Relaxed structures: Sc5Rh4Sn

Films of Sc5Rh4Sn with (110) faces were cut to different thicknesses. Each has the bulk's composition, and bare surfaces. Indices refer to the conventional cell of the ordered crystal (P4/mmm). The in-plane lattice was held at the bulk's, and all atoms relaxed.

The (110) surface of Sc5Rh4Sn (P4/mmm), 4.4 Å film, relaxed in r2SCAN:
20
Lattice="17.7298 0 0 0 4.4848 0 0 0 15.2232" pbc="T T F"
Sc 0 2.242 6.446
Sc 3.209 2.242 6.431
Sc 14.52 2.242 6.431
Sc 6.414 2.242 6.482
Sc 11.316 2.242 6.482
Sn 8.865 0 6.59
Rh 1.611 0 6.666
Rh 4.847 0 6.691
Rh 12.882 0 6.691
Rh 16.119 0 6.666
Rh 4.847 2.242 8.532
Rh 12.882 2.242 8.532
Rh 1.611 2.242 8.557
Sn 8.865 2.242 8.633
Rh 16.119 2.242 8.557
Sc 6.414 0 8.741
Sc 11.316 0 8.741
Sc 0 0 8.777
Sc 3.209 0 8.792
Sc 14.52 0 8.792

The (110) surface of Sc5Rh4Sn (P4/mmm), 4.4 Å film, relaxed in PBEsol:
20
Lattice="17.595 0 0 0 4.4464 0 0 0 15.2232" pbc="T T F"
Sc 0 2.223 6.446
Sc 3.198 2.223 6.431
Sc 14.397 2.223 6.431
Sc 6.383 2.223 6.487
Sc 11.212 2.223 6.487
Sn 8.798 0 6.589
Rh 1.603 0 6.687
Rh 4.817 0 6.703
Rh 12.778 0 6.703
Rh 15.992 0 6.687
Rh 1.603 2.223 8.536
Rh 4.817 2.223 8.521
Rh 12.778 2.223 8.521
Rh 15.992 2.223 8.536
Sn 8.798 2.223 8.634
Sc 6.383 0 8.736
Sc 11.212 0 8.736
Sc 0 0 8.777
Sc 3.198 0 8.792
Sc 14.397 0 8.792

The (110) surface of Sc5Rh4Sn (P4/mmm), 6.7 Å film, relaxed in r2SCAN:
30
Lattice="17.7298 0 0 0 4.4848 0 0 0 17.4464" pbc="T T F"
Sn 8.865 0 6.329
Sc 0 2.242 6.4
Sc 3.274 2.242 6.423
Sc 6.567 2.242 6.446
Sc 11.163 2.242 6.446
Sc 14.456 2.242 6.423
Rh 1.63 0 6.606
Rh 16.1 0 6.606
Rh 4.96 0 6.665
Rh 12.77 0 6.665
Sc 0 0 8.723
Sc 3.261 0 8.723
Sc 6.571 0 8.723
Sc 11.159 0 8.723
Sc 14.469 0 8.723
Rh 1.633 2.242 8.723
Rh 4.942 2.242 8.723
Sn 8.865 2.242 8.723
Rh 12.788 2.242 8.723
Rh 16.097 2.242 8.723
Rh 1.63 0 10.84
Rh 4.96 0 10.781
Rh 12.77 0 10.781
Rh 16.1 0 10.84
Sc 0 2.242 11.046
Sc 3.274 2.242 11.023
Sc 6.567 2.242 11.001
Sc 11.163 2.242 11.001
Sc 14.456 2.242 11.023
Sn 8.865 0 11.117

The (110) surface of Sc5Rh4Sn (P4/mmm), 6.7 Å film, relaxed in PBEsol:
30
Lattice="17.595 0 0 0 4.4464 0 0 0 17.4464" pbc="T T F"
Sn 8.798 0 6.365
Sc 0 2.223 6.417
Sc 3.245 2.223 6.437
Sc 14.35 2.223 6.437
Sc 6.504 2.223 6.463
Sc 11.091 2.223 6.463
Rh 1.618 0 6.623
Rh 15.977 0 6.623
Rh 4.917 0 6.681
Rh 12.678 0 6.681
Sc 0 0 8.723
Sc 3.237 0 8.723
Sc 6.532 0 8.723
Sc 11.063 0 8.723
Sc 14.358 0 8.723
Rh 1.621 2.223 8.723
Rh 4.907 2.223 8.723
Sn 8.798 2.223 8.723
Rh 12.688 2.223 8.723
Rh 15.974 2.223 8.723
Rh 1.618 0 10.823
Rh 4.917 0 10.765
Rh 12.678 0 10.765
Rh 15.977 0 10.823
Sc 0 2.223 11.029
Sc 3.245 2.223 11.009
Sc 6.504 2.223 10.984
Sc 11.091 2.223 10.984
Sc 14.35 2.223 11.009
Sn 8.798 0 11.082

The (110) surface of Sc5Rh4Sn (P4/mmm), 8.9 Å film, relaxed in r2SCAN:
40
Lattice="17.7298 0 0 0 4.4848 0 0 0 19.6696" pbc="T T F"
Sc 0 2.242 6.359
Sc 3.222 2.242 6.384
Sc 14.508 2.242 6.384
Sn 8.865 0 6.466
Sc 6.433 2.242 6.457
Sc 11.297 2.242 6.457
Rh 1.611 0 6.592
Rh 16.119 0 6.592
Rh 4.892 0 6.687
Rh 12.838 0 6.687
Sn 8.865 2.242 8.601
Sc 0 0 8.69
Sc 3.229 0 8.699
Sc 6.523 0 8.731
Sc 11.207 0 8.731
Sc 14.501 0 8.699
Rh 1.612 2.242 8.676
Rh 4.894 2.242 8.705
Rh 12.836 2.242 8.705
Rh 16.118 2.242 8.676
Sc 6.523 2.242 10.939
Sc 11.207 2.242 10.939
Rh 1.612 0 10.994
Rh 4.894 0 10.965
Rh 12.836 0 10.965
Rh 16.118 0 10.994
Sc 0 2.242 10.979
Sc 3.229 2.242 10.97
Sc 14.501 2.242 10.97
Sn 8.865 0 11.069
Rh 4.892 2.242 12.982
Rh 12.838 2.242 12.982
Rh 1.611 2.242 13.078
Rh 16.119 2.242 13.078
Sc 6.433 0 13.213
Sc 11.297 0 13.213
Sn 8.865 2.242 13.203
Sc 0 0 13.31
Sc 3.222 0 13.286
Sc 14.508 0 13.286

The (110) surface of Sc5Rh4Sn (P4/mmm), 8.9 Å film, relaxed in PBEsol:
40
Lattice="17.595 0 0 0 4.4464 0 0 0 19.6696" pbc="T T F"
Sc 0 2.223 6.389
Sc 3.206 2.223 6.41
Sc 14.389 2.223 6.41
Sn 8.798 0 6.482
Sc 6.402 2.223 6.475
Sc 11.193 2.223 6.475
Rh 1.604 0 6.622
Rh 15.991 0 6.622
Rh 4.863 0 6.708
Rh 12.732 0 6.708
Sn 8.798 2.223 8.63
Sc 0 0 8.704
Sc 3.213 0 8.712
Sc 6.489 0 8.736
Sc 11.106 0 8.736
Sc 14.382 0 8.712
Rh 1.604 2.223 8.683
Rh 4.867 2.223 8.71
Rh 12.728 2.223 8.71
Rh 15.991 2.223 8.683
Sc 6.489 2.223 10.934
Sc 11.106 2.223 10.934
Rh 1.604 0 10.987
Rh 4.867 0 10.96
Sn 8.798 0 11.04
Rh 12.728 0 10.96
Rh 15.991 0 10.987
Sc 0 2.223 10.966
Sc 3.213 2.223 10.957
Sc 14.382 2.223 10.957
Rh 1.604 2.223 13.047
Rh 4.863 2.223 12.962
Rh 12.732 2.223 12.962
Rh 15.991 2.223 13.047
Sc 6.402 0 13.194
Sc 11.193 0 13.194
Sn 8.798 2.223 13.188
Sc 0 0 13.281
Sc 3.206 0 13.26
Sc 14.389 0 13.26
